Relaxed structures: Mn2NiO3

In Mn2NiO3, every Ni atom was replaced by Fe, Co or Pt. Each began in the structure of Mn2NiO3, and the atoms and the lattice relaxed within its symmetry.

Mn2PtO3 (P-3m1), held on the lattice of Mn2NiO3, spin-polarized, relaxed in PBEsol (VASP):
{"group": "P-3m1", "cell": {"a": 3.07, "c": 7.192}, "sites": [["Mn", "2d", "1/3", "2/3", 0.6631], ["O", "1b", 0, 0, 0.5], ["O", "2d", "1/3", "2/3", 0.2458], ["Pt", "1a", 0, 0, 0]]}
